Monoclinic Rb4Cu3AuO8 from first principles

This crystal was derived from RbCuO2 (Cmcm) by replacing 25% of the Cu by Au in an ordered pattern.

Method
Structure relaxed by HSE06 in the program VASP. Also run on that structure: G0W0@r2SCAN (VASP). Relaxed separately: r2SCAN (VASP).

Computing times, on virtual CPUs of a shared Intel Xeon server
Method | k-points | One run
HSE06 (VASP) | 3×2×2 | 7 min on 16 CPUs
r2SCAN (VASP) | 5×4×4 | 6.5 min on 16 CPUs
OFR2 (VASP) | 5×4×4 | 25 min on 8 CPUs
SCAN0 (VASP) | 3×2×2 | 5.6 min on 16 CPUs
G0W0@r2SCAN (VASP) | 2×2×2 | 41 min on 16 CPUs
evGW0@PBEsol (VASP) | 2×2×2 | 50 min on 16 CPUs
One run is the wall time to compute the 16-atom cell from scratch, at fixed geometry with those k-points, plus any analysis of its bands, orbitals and charges, which differs between methods. Semilocal runs correct the energies, forces and stresses of HSE06 (VASP) for a coarse k-mesh, and a single run's time leaves them out.

The G0W0@r2SCAN gap is rough, as its basis and k-mesh aren't fully converged. The HSE06 k-mesh is coarse, which can put its gap about 0.05 eV off.

Properties
Property | Method and value
Band gap (eV) | HSE06 gives 2.62, G0W0@r2SCAN gives 3.18, r2SCAN gives 1.05
Formation energy (eV/atom) | HSE06 gives −0.906, r2SCAN gives −1.090
Volume per atom (Å³) | HSE06 gives 20.41, r2SCAN gives 20.13
Harmonic-mean electron mass (m_e) | r2SCAN gives 1.614

In VASP, PBEsol gives a band gap of 0.68 eV (while in Quantum ESPRESSO it gives 0.82 eV). The self-consistent evGW0@PBEsol in the program VASP gives a band gap of 3.52 eV.

Stability
At 0 K, the machine-learned potential MACE-MPA-0 finds no imaginary vibration in a supercell of 32 atoms. Its HSE06 energy of mixing from RbCuO2 and RbAuO2 in the Cmcm structure is +5 meV/atom.

Structure
The crystal is monoclinic (Cm). Its primitive cell in extended XYZ format, in Å:
16
Lattice="2.4354 -6.0185 0 4.869 -0.0006 5.5733 -4.869 0.0006 5.5733" pbc="T T T"
O 2.443 -1.273 2.615
O 2.431 -1.206 8.382
O 0 -4.766 8.24
O -0.001 -4.804 2.841
O -0.001 -4.804 5.519
O 4.87 -4.767 5.693
O -2.439 -1.206 5.552
O 2.443 -1.273 5.745
Au 2.439 -0.038 4.18
Cu -2.439 -0.014 4.18
Cu 0.001 -6 6.886
Cu 4.87 -6 7.047
Rb 2.439 -3.667 4.18
Rb 2.431 -3.665 9.753
Rb -0.002 -2.332 6.929
Rb -0.002 -2.332 1.431